Relaxed structures: Mg2Sn2As3

Films of Mg2Sn2As3 with (11-20) faces were cut to different thicknesses. Each has the bulk's composition, and bare surfaces. The in-plane lattice was held at the bulk's, and all atoms relaxed.

The (11-20) surface of Mg2Sn2As3 (R3m), 4.0 Å film, relaxed in PBE:
14
Lattice="12.0185 -0.0118 0 -1.3621 6.8921 0 0 0 15.0242" pbc="T T F"
Sn 0.19 5.017 5.807
As 9.096 4.108 6.154
As 4.611 6.751 6.385
As 1.455 2.682 6.68
Mg 10.733 2.25 6.997
Mg 3.828 1.291 7.387
Sn 7.384 1.982 7.458
Mg 3.147 4.737 7.637
Sn 6.703 5.428 7.566
Mg 10.052 5.696 8.027
As 0.774 6.128 8.344
As 5.292 3.305 8.639
As 9.777 0.662 8.871
Sn 0.872 1.571 9.217

The (11-20) surface of Mg2Sn2As3 (R3m), 6.1 Å film, relaxed in PBE:
21
Lattice="12.0185 -0.0118 0 -1.3621 6.8921 0 0 0 17.0484" pbc="T T F"
As 8.696 2.897 6.321
As 1.832 3.6 6.326
Sn 6.854 5.289 6.632
Mg 10.729 1.41 6.827
Mg 3.99 2.124 6.936
Sn -0.148 5.495 6.868
As 5.725 0.062 7.247
As 2.607 0.288 8.524
Sn 7.542 1.804 8.524
Sn 0.839 2.44 8.524
As 5.585 3.686 8.524
Mg 9.771 4.051 8.524
Mg 2.974 4.9 8.524
As 8.585 6.426 8.524
As 5.725 0.062 9.802
Mg 3.99 2.124 10.112
Mg 10.729 1.41 10.221
Sn -0.148 5.495 10.181
Sn 6.854 5.289 10.416
As 8.696 2.897 10.728
As 1.832 3.6 10.722

The (11-20) surface of Mg2Sn2As3 (R3m), 8.1 Å film, relaxed in PBE:
28
Lattice="12.0185 -0.0118 0 -1.3621 6.8921 0 0 0 19.0726" pbc="T T F"
As 5.768 0.108 5.76
Sn 0.019 5.032 6.231
Sn 6.386 5.021 6.196
As 9.23 3.701 6.324
As 2.393 3.79 6.723
Mg 4.094 1.759 6.996
Sn 7.431 1.664 7.074
Mg 10.711 1.861 7.28
As 7.966 6.698 7.853
Mg 3.775 5.652 8.15
As 1.153 6.686 8.199
Sn 1.164 2.166 8.508
As 5.64 3.272 8.547
Mg 8.185 4.2 8.802
Mg 8.866 0.754 10.271
As 4.959 6.718 10.525
Sn 0.483 5.612 10.564
Mg 4.456 2.206 10.923
As 1.834 3.24 10.873
As 8.647 3.252 11.219
Mg 10.03 5.307 11.793
Sn 6.75 5.11 11.998
Mg 3.413 5.205 12.076
As 3.074 0.344 12.349
As 9.911 0.255 12.749
Sn 0.7 1.586 12.841
Sn 7.067 1.575 12.876
As 5.087 3.554 13.313

The (11-20) surface of Mg2Sn2As3 (R3m), 10.1 Å film, relaxed in PBE:
35
Lattice="12.0185 -0.0118 0 -1.3621 6.8921 0 0 0 21.0968" pbc="T T F"
As 8.569 2.98 6.195
Sn 6.836 5.145 6.219
As 5.085 0.147 6.467
As 1.247 3.41 6.53
Mg 3.713 2.338 6.61
Mg 10.885 2.079 6.887
Sn -0.062 5.804 7.636
Sn 7.294 1.216 7.753
As 8.497 6.722 7.922
Mg 3.048 4.827 8.127
As 5.455 3.747 8.243
As 3.624 0.357 8.562
Mg 8.749 4.155 8.633
Sn 1.185 1.867 8.848
Mg 9.719 0.591 10.548
As 7.022 0.855 10.548
Mg 4.657 2.051 10.548
As 10.204 3.142 10.548
As 2.369 3.661 10.548
Sn 0.007 5.093 10.548
Sn 6.303 5.082 10.548
Sn 1.185 1.867 12.248
As 3.624 0.357 12.535
Mg 8.749 4.155 12.464
As 5.455 3.747 12.854
Mg 3.048 4.827 12.97
As 8.497 6.722 13.175
Sn 7.294 1.216 13.344
Sn -0.062 5.804 13.461
Mg 10.885 2.079 14.21
Mg 3.713 2.338 14.486
As 5.085 0.147 14.63
As 1.247 3.41 14.566
As 8.569 2.98 14.902
Sn 6.836 5.145 14.878
